Relaxed structures: Sc3AlN4

In Sc3AlN4, a fraction x of the Sc atoms was replaced by Ga. Every composition used one cell of 8 atoms with 3 of these sites, and the atoms and the lattice relaxed.

Sc3AlN4 (C2/m), relaxed in PBE:
{"group": "C2/m", "cell": {"a": 10.33, "b": 3.12, "c": 5.427, "beta": 99.53}, "sites": [["Al", "2a", 0, 0, 0], ["N", "4i", 0.1177, 0.5, 0.8836], ["N", "4i", 0.124, 0, 0.368], ["Sc", "2d", 0, 0.5, 0.5], ["Sc", "4i", 0.2496, 0, 0.7529]]}

Ga3AlN4 (C2/m), relaxed in PBE:
{"group": "C2/m", "cell": {"a": 9.899, "b": 2.984, "c": 5.172, "beta": 99.99}, "sites": [["Al", "2a", 0, 0, 0], ["Ga", "2d", 0, 0.5, 0.5], ["Ga", "4i", 0.2485, 0, 0.7503], ["N", "4i", 0.1205, 0.5, 0.879], ["N", "4i", 0.1238, 0, 0.3681]]}
